Relaxed structures: NiFe

In NiFe, every Fe atom was replaced by Ru or Pd. Each began in the structure of NiFe, and the atoms and the lattice relaxed within its symmetry.

NiFe (R-3m), spin-polarized, unstable to distortion according to a learned potential, relaxed in PBEsol (VASP):
{"group": "R-3m", "cell": {"a": 2.472, "c": 24.506}, "sites": [["Fe", "6c", 0, 0, 0.3769], ["Ni", "6c", 0, 0, 0.1251]]}

NiPd (R-3m), spin-polarized, relaxed in PBEsol (VASP):
{"group": "R-3m", "cell": {"a": 2.643, "c": 25.164}, "sites": [["Ni", "6c", 0, 0, 0.1298], ["Pd", "6c", 0, 0, 0.3798]]}

NiPd (R-3m), held on the lattice of NiFe, spin-polarized, relaxed in PBEsol (VASP):
{"group": "R-3m", "cell": {"a": 2.472, "c": 24.506}, "sites": [["Ni", "6c", 0, 0, 0.1296], ["Pd", "6c", 0, 0, 0.3796]]}
